Relaxed structures: CoFe

One point defect at a time was put into CoFe: Fe vacancy; Co vacancy; Fe-on-Co antisite. The perfect cell has 32 atoms. Its lattice was held, and the atoms relaxed.

A neutral Fe vacancy in CoFe (R-3m), 32-atom cell, spin-polarized, relaxed in PBE:
{"group": "R-3m", "cell": {"a": 10.151, "c": 12.257}, "sites": [["Co", "3b", 0, 0, 0.5], ["Co", "9d", 0, 0.5, 0.5], ["Co", "18g", 0, 0.2529, 0.5], ["Co", "18h", 0.081, 0.162, 0.1647], ["Fe", "9e", 0, 0.5, 0], ["Fe", "18f", 0, 0.2436, 0], ["Fe", "18h", 0.0845, 0.169, 0.666]]}

A neutral Co vacancy in CoFe (R-3m), 32-atom cell, spin-polarized, relaxed in PBE:
{"group": "R-3m", "cell": {"a": 10.151, "c": 12.257}, "sites": [["Co", "9e", 0, 0.5, 0], ["Co", "18f", 0, 0.2485, 0], ["Co", "18h", 0.083, 0.1659, 0.6687], ["Fe", "3b", 0, 0, 0.5], ["Fe", "9d", 0, 0.5, 0.5], ["Fe", "18g", 0, 0.2505, 0.5], ["Fe", "18h", 0.0821, 0.1643, 0.1622]]}

A neutral Fe-on-Co antisite in CoFe (R-3m), 32-atom cell, spin-polarized, relaxed in PBE:
{"group": "R-3m", "cell": {"a": 10.151, "c": 12.257}, "sites": [["Co", "9e", 0, 0.5, 0], ["Co", "18f", 0, 0.2521, 0], ["Co", "18h", 0.0831, 0.1662, 0.666], ["Fe", "3a", 0, 0, 0], ["Fe", "3b", 0, 0, 0.5], ["Fe", "9d", 0, 0.5, 0.5], ["Fe", "18g", 0, 0.2487, 0.5], ["Fe", "18h", 0.0842, 0.1684, 0.168]]}
